Relaxed structures: Pd2BiO4

In Pd2BiO4, one Bi atom in 4 was replaced by In, Sn or Pb. All runs used one cell of 28 atoms, in which the atoms and the lattice relaxed.

Pd2BiO4 (P-1), relaxed in r2SCAN:
{"group": "P-1", "cell": {"a": 5.734, "b": 6.07, "c": 6.44, "alpha": 114.59, "beta": 95.92, "gamma": 111.53}, "sites": [["Bi", "2i", 0.3598, 0.7411, 0.6489], ["O", "2i", 0.0171, 0.3674, 0.2443], ["O", "2i", 0.1411, 0.8963, 0.2272], ["O", "2i", 0.3356, 0.3616, 0.6462], ["O", "2i", 0.3747, 0.1457, 0.9916], ["Pd", "1a", 0, 0, 0], ["Pd", "1b", 0, 0, 0.5], ["Pd", "1c", 0, 0.5, 0], ["Pd", "1e", 0.5, 0.5, 0]]}

Pd2BiO4 (P-1), relaxed in PBEsol:
{"group": "P-1", "cell": {"a": 5.664, "b": 6.063, "c": 6.394, "alpha": 114.62, "beta": 95.96, "gamma": 111.55}, "sites": [["Bi", "2i", 0.3604, 0.743, 0.643], ["O", "2i", 0.02, 0.3711, 0.2449], ["O", "2i", 0.144, 0.8954, 0.228], ["O", "2i", 0.3391, 0.3585, 0.6445], ["O", "2i", 0.3767, 0.1469, 0.9902], ["Pd", "1a", 0, 0, 0], ["Pd", "1b", 0, 0, 0.5], ["Pd", "1c", 0, 0.5, 0], ["Pd", "1e", 0.5, 0.5, 0]]}

Pd2BiO4 (P-1), relaxed in HSE06:
{"group": "P-1", "cell": {"a": 5.801, "b": 6.001, "c": 6.496, "alpha": 115.02, "beta": 95.69, "gamma": 111.44}, "sites": [["Bi", "2i", 0.3586, 0.7395, 0.6592], ["O", "2i", 0.0143, 0.361, 0.2379], ["O", "2i", 0.1338, 0.9005, 0.2252], ["O", "2i", 0.3296, 0.3622, 0.6529], ["O", "2i", 0.3665, 0.1428, 0.994], ["Pd", "1a", 0, 0, 0], ["Pd", "1b", 0, 0, 0.5], ["Pd", "1c", 0, 0.5, 0], ["Pd", "1e", 0.5, 0.5, 0]]}

In substituting for Bi in Pd2BiO4 (P-1), 1 in 4, relaxed in r2SCAN:
28
Lattice="3.343 5.6511 -0.0072 2.8924 -2.5665 -5.5199 -4.9953 3.1956 -5.5223" pbc="T T T"
O -0.19 3.069 -9.037
Pd 0.921 4.64 -8.325
O -1.361 0.547 -7.528
In -2.038 2.664 -7.527
Bi 3.461 2.8 -7.419
O -0.68 7.49 -6.951
O 1.466 1.805 -6.854
O -0.36 4.394 -6.854
O 1.983 -1.212 -6.702
O -3.146 4.065 -5.663
O 2.408 3.994 -5.584
Pd -0.518 5.965 -5.6
Pd 1.746 0.335 -5.461
Pd 4.545 0.268 -5.512
O -1.194 2.26 -5.522
Pd 0.591 3.138 -5.545
Pd -4.96 3.206 -5.522
Pd 2.29 5.948 -5.549
O 4.438 2.255 -5.422
O -0.709 7.475 -4.322
O 1.493 1.883 -4.249
O -0.274 4.471 -4.24
O 2.035 -1.043 -3.984
Bi -2.253 3.466 -3.631
Bi 3.436 3.554 -3.47
O 2.629 5.667 -3.541
Pd 0.292 1.613 -2.73
O 1.311 3.206 -1.947

In substituting for Bi in Pd2BiO4 (P-1), 1 in 4, relaxed in PBEsol:
28
Lattice="3.3341 5.6365 -0.0095 2.8642 -2.5454 -5.4796 -4.9583 3.1756 -5.491" pbc="T T T"
O -0.19 3.096 -8.981
Pd 0.915 4.643 -8.262
O -1.352 0.551 -7.472
In -2.054 2.685 -7.476
Bi 3.44 2.814 -7.421
O -0.693 7.472 -6.888
O 1.455 1.79 -6.821
O -0.357 4.399 -6.799
O 1.955 -1.204 -6.677
O -3.128 4.052 -5.621
Pd -0.507 5.954 -5.552
Pd 4.515 0.283 -5.475
O -1.185 2.255 -5.474
Pd 0.594 3.132 -5.508
Pd -4.926 3.19 -5.487
O 2.403 3.991 -5.548
Pd 2.286 5.938 -5.509
Pd 1.736 0.331 -5.44
O 4.413 2.256 -5.393
O -0.688 7.456 -4.282
O 1.513 1.866 -4.224
O -0.254 4.474 -4.196
O 2.031 -1.066 -4
Bi -2.226 3.444 -3.565
Bi 3.415 3.497 -3.46
O 2.614 5.661 -3.522
Pd 0.302 1.599 -2.722
O 1.328 3.174 -1.947

In substituting for Bi in Pd2BiO4 (P-1), 1 in 4, relaxed in HSE06:
28
Lattice="3.4443 5.5877 -0.0236 2.8484 -2.4437 -5.4598 -5.1374 3.1702 -5.6356" pbc="T T T"
O -0.313 3.144 -9.096
Pd 0.818 4.686 -8.358
O -1.552 0.607 -7.527
In -2.187 2.657 -7.527
Bi 3.437 2.818 -7.38
O -0.819 7.531 -6.997
O 1.432 1.862 -6.863
O -0.392 4.376 -6.865
O 2.001 -1.163 -6.683
O -3.288 4.01 -5.758
Pd -0.584 5.954 -5.658
O -1.227 2.306 -5.562
Pd -5.092 3.192 -5.626
Pd 0.548 3.155 -5.576
O 2.362 3.977 -5.593
Pd 2.303 5.935 -5.591
Pd 1.732 0.381 -5.472
Pd 4.557 0.362 -5.461
O 4.514 2.345 -5.41
O -0.801 7.471 -4.412
O 1.461 1.94 -4.297
O -0.326 4.456 -4.295
O 2.069 -1.091 -4.042
Bi -2.318 3.489 -3.731
O 2.742 5.648 -3.62
Bi 3.448 3.58 -3.549
Pd 0.314 1.608 -2.765
O 1.335 3.164 -1.953

Sn substituting for Bi in Pd2BiO4 (P-1), 1 in 4, relaxed in r2SCAN:
28
Lattice="3.4436 5.6747 -0.0135 2.8814 -2.5134 -5.5875 -4.9636 3.1057 -5.574" pbc="T T T"
O 0.04 3.113 -9.209
Pd 1.026 4.693 -8.383
O -1.422 0.616 -7.559
Bi 3.519 2.801 -7.556
Sn -2.166 2.697 -7.523
O -0.618 7.455 -6.951
O 1.993 -1.199 -6.852
O 1.542 1.827 -6.927
O -0.212 4.427 -6.875
Pd -1.047 0.3 -5.588
Pd 1.786 0.319 -5.567
O -1.143 2.267 -5.558
Pd 0.665 3.13 -5.597
O -3.152 3.979 -5.633
O 2.481 4.001 -5.637
Pd -3.232 5.948 -5.583
Pd -0.416 5.948 -5.599
O 4.514 2.307 -5.547
O 1.557 1.85 -4.311
O -0.187 4.424 -4.252
O -0.63 7.483 -4.323
O 2.062 -1.19 -4.212
Bi -2.191 3.473 -3.62
Bi 3.491 3.505 -3.602
O 2.771 5.654 -3.613
Pd 0.35 1.568 -2.782
O 1.349 3.176 -1.985
Pd 0.001 0.006 -0.006

Sn substituting for Bi in Pd2BiO4 (P-1), 1 in 4, relaxed in PBEsol:
28
Lattice="3.405 5.6554 -0.0119 2.86 -2.513 -5.5433 -4.9229 3.1027 -5.5269" pbc="T T T"
O -0.004 3.112 -9.117
Pd 1.005 4.674 -8.313
O -1.388 0.599 -7.506
Sn -2.135 2.723 -7.497
Bi 3.489 2.81 -7.527
O 1.518 1.803 -6.875
O -0.629 7.428 -6.893
O 1.965 -1.198 -6.799
O -0.235 4.416 -6.818
O -3.119 3.98 -5.595
O 2.463 3.992 -5.595
Pd 2.367 5.953 -5.553
Pd 1.77 0.313 -5.522
O -1.141 2.252 -5.506
O 4.467 2.286 -5.496
Pd 0.658 3.119 -5.55
Pd -3.213 5.937 -5.533
Pd -0.421 5.933 -5.55
O 1.558 1.837 -4.272
O -0.622 7.459 -4.281
O 2.057 -1.178 -4.175
O -0.182 4.426 -4.21
Bi -2.176 3.438 -3.56
O 2.716 5.649 -3.574
Bi 3.458 3.461 -3.548
Pd 0.344 1.564 -2.759
O 1.356 3.153 -1.976
Pd 0.004 0.006 -0.007

Sn substituting for Bi in Pd2BiO4 (P-1), 1 in 4, relaxed in HSE06 (doubtful: a missing or small moment may come from starting with too little spin, or none):
28
Lattice="3.5166 5.6291 -0.0382 2.8743 -2.4276 -5.5963 -5.041 3.0878 -5.6688" pbc="T T T"
O 0.058 3.179 -9.355
Pd 1.019 4.724 -8.473
O -1.51 0.647 -7.582
Bi 3.529 2.798 -7.572
Sn -2.231 2.699 -7.509
O 1.54 1.879 -6.973
O -0.647 7.435 -7.013
O 2.033 -1.166 -6.889
O -0.17 4.412 -6.937
Pd 0.665 3.144 -5.657
O -3.25 3.933 -5.7
O 2.468 3.988 -5.692
Pd -0.416 5.93 -5.676
Pd -1.083 0.334 -5.636
Pd 1.774 0.359 -5.631
O -1.13 2.302 -5.61
O 4.594 2.357 -5.605
O 1.518 1.884 -4.379
O -0.676 7.466 -4.42
O 2.009 -1.157 -4.303
O -0.19 4.406 -4.339
Bi -2.211 3.508 -3.722
Bi 3.544 3.549 -3.714
O 2.856 5.642 -3.709
Pd 0.358 1.561 -2.825
O 1.334 3.134 -1.986
Pd 1.766 2.815 -0.029
Pd 3.513 5.629 -0.044

Pb substituting for Bi in Pd2BiO4 (P-1), 1 in 4, relaxed in r2SCAN:
28
Lattice="3.4926 5.6992 -0.0112 2.8669 -2.4927 -5.6231 -4.9827 3.0843 -5.6357" pbc="T T T"
O 0.076 3.147 -9.311
Pd 1.087 4.718 -8.445
Pb -2.096 2.86 -7.693
O -1.367 0.546 -7.608
Bi 3.507 2.812 -7.59
O 1.55 1.853 -6.952
O -0.71 7.453 -6.993
O 1.962 -1.201 -6.914
O -0.128 4.445 -6.911
O 2.511 4.018 -5.669
Pd -0.391 5.968 -5.652
Pd -1.048 0.3 -5.632
Pd 1.76 0.321 -5.627
Pd 4.604 0.351 -5.626
O 4.534 2.32 -5.605
Pd 0.697 3.145 -5.614
O -3.214 3.961 -5.642
O -1.098 2.273 -5.54
O -0.614 7.504 -4.385
O 1.974 -1.215 -4.321
O 1.551 1.842 -4.335
O -0.152 4.447 -4.294
Bi -2.179 3.457 -3.697
Bi 3.523 3.57 -3.62
O 2.806 5.684 -3.647
Pd 0.322 1.57 -2.811
O 1.324 3.152 -1.981
Pd 3.465 5.687 -0.031

Pb substituting for Bi in Pd2BiO4 (P-1), 1 in 4, relaxed in PBEsol:
28
Lattice="3.4594 5.6777 -0.0118 2.849 -2.4883 -5.5758 -4.9453 3.0795 -5.5853" pbc="T T T"
O 0.054 3.151 -9.221
Pd 1.073 4.701 -8.372
Bi 3.485 2.825 -7.564
Pb -2.093 2.866 -7.636
O -1.338 0.538 -7.548
O 1.938 -1.196 -6.861
O 1.527 1.835 -6.901
O -0.144 4.433 -6.854
O -0.702 7.421 -6.935
Pd -1.039 0.297 -5.578
Pd 1.748 0.318 -5.581
Pd 4.571 0.347 -5.581
O 4.493 2.304 -5.555
Pd 0.689 3.133 -5.567
O -3.182 3.96 -5.598
O 2.493 4.009 -5.625
Pd -0.391 5.948 -5.6
O -1.101 2.258 -5.49
O 1.975 -1.204 -4.282
O 1.552 1.832 -4.296
O -0.145 4.443 -4.25
O -0.604 7.48 -4.343
Bi -2.165 3.431 -3.626
Bi 3.491 3.517 -3.568
O 2.757 5.671 -3.605
Pd 0.319 1.565 -2.788
O 1.335 3.131 -1.977
Pd 3.433 5.668 -0.033

Pb substituting for Bi in Pd2BiO4 (P-1), 1 in 4, relaxed in HSE06 (doubtful: a missing or small moment may come from starting with too little spin, or none):
28
Lattice="3.5186 5.6611 -0.0324 2.8628 -2.4395 -5.6289 -5.0139 3.081 -5.6887" pbc="T T T"
O 0.076 3.18 -9.397
Pd 1.082 4.723 -8.506
Pb -2.108 2.843 -7.727
O -1.404 0.56 -7.623
Bi 3.505 2.804 -7.578
O 1.554 1.877 -6.957
O -0.096 4.428 -6.95
O -0.725 7.431 -7.038
O 1.992 -1.171 -6.916
Pd -1.063 0.326 -5.665
Pd 0.694 3.152 -5.652
O -3.266 3.943 -5.689
O 2.492 4.011 -5.701
Pd -0.397 5.951 -5.711
Pd 1.754 0.351 -5.648
Pd 4.609 0.384 -5.641
O -1.081 2.294 -5.586
O 4.572 2.348 -5.635
O -0.652 7.482 -4.459
O 1.957 -1.176 -4.352
O 1.512 1.869 -4.372
O -0.161 4.435 -4.366
Bi -2.185 3.471 -3.792
Bi 3.542 3.607 -3.685
O 2.841 5.682 -3.716
Pd 0.319 1.574 -2.829
O 1.306 3.127 -1.969
Pd 3.49 5.647 -0.05
